Cubic W4Fe2B from first principles

The starting structure is that of W4Ni2C (Fd-3m), with Ni replaced by Fe, and C replaced by B.

Method
VASP relaxed the atoms and the lattice in PBE, with PBE PAW potentials (B, Fe_pv, W_sv), a 520 eV cutoff, Gaussian smearing of 0.1 eV and 4×4×4 k-points along the computed cell's own vectors. The spins are collinear and spin–orbit coupling is left out, so no moment has an orbital part. An atom's moment is the part within a sphere round it, so the atoms' moments needn't add up to the cell's. In a test, such moments on V to Ni lay typically 0.2 to 0.4 μB from measured ordered moments. In a test, a search of spin orders like the one below ended with antiparallel spins for three in four known antiferromagnets, and with parallel ones for seven in eight ferromagnets.

Computing times, on virtual CPUs of a shared Intel Xeon server
Method | k-points | Work | Runs | Total CPU time
PBE (VASP) | 4×4×4 | 1 cell of 28 atoms, relaxed | 5 | 4.1 h
A total includes any relaxation, mostly from another method's geometry, and further runs for band edges, spin states, other properties or references, whose cells and meshes can differ.

The PBE formation energy is against the pure elements, each relaxed by the same method, and has no fitted corrections. In a test on known compounds, such values lay typically 0.05 eV per atom from measured enthalpies, and over 0.18 in one case of ten. It doesn't show whether the crystal is stable against other compounds.

Structure
The crystal is cubic (Fd-3m). Its 28-atom cell in JSON:
{"lattice_angstrom": [[0.0, 5.721, 5.721], [5.721, 0.0, 5.721], [5.721, 5.721, 0.0]], "species": ["B", "B", "B", "B", "Fe", "Fe", "Fe", "Fe", "Fe", "Fe", "Fe", "Fe", "W", "W", "W", "W", "W", "W", "W", "W", "W", "W", "W", "W", "W", "W", "W", "W"], "fractional": [[0.125, 0.125, 0.125], [0.125, 0.125, 0.625], [0.625, 0.125, 0.125], [0.125, 0.625, 0.125], [0.8332, 0.8332, 0.8332], [0.8332, 0.8332, 0.5003], [0.5003, 0.8332, 0.8332], [0.8332, 0.5003, 0.8332], [0.4168, 0.4168, 0.4168], [0.4168, 0.4168, 0.7497], [0.4168, 0.7497, 0.4168], [0.7497, 0.4168, 0.4168], [0.4408, 0.0592, 0.0592], [0.0592, 0.4408, 0.4408], [0.0592, 0.4408, 0.0592], [0.0592, 0.0592, 0.4408], [0.4408, 0.0592, 0.4408], [0.4408, 0.4408, 0.0592], [0.1908, 0.8092, 0.1908], [0.8092, 0.1908, 0.8092], [0.8092, 0.1908, 0.1908], [0.1908, 0.1908, 0.8092], [0.1908, 0.8092, 0.8092], [0.8092, 0.8092, 0.1908], [0.625, 0.625, 0.625], [0.625, 0.625, 0.125], [0.125, 0.625, 0.625], [0.625, 0.125, 0.625]]}

Spin moments in μB, in the same order of atoms:
PBE: 0.01 0.01 0.01 0.01 1.65 1.65 1.65 1.65 1.65 1.65 1.65 1.65 0.02 0.02 0.02 0.02 0.02 0.02 0.02 0.02 0.02 0.02 0.02 0.02 −0.14 −0.14 −0.14 −0.14

Results
Net spin moment of the 28-atom cell: PBE gives 12.98 μB
Formation energy: PBE gives −0.024 eV/atom
Volume: PBE gives 13.38 Å³ per atom

In PBE the state given has parallel spins, and no gap or one of under 0.1 eV. Its spins started with sizes of 3 μB on Fe. The crystal was first relaxed from a start with parallel spins, and two other patterns of signs were then tried at that geometry. The first state is the one given. The nearest other had antiparallel spins that cancel, and lay 18 meV per atom of Fe above it. An order that wasn't tried may lie lower. The relaxation kept the symmetry of the atoms and their starting spins. Any distortions of under 0.02 Å were then averaged out.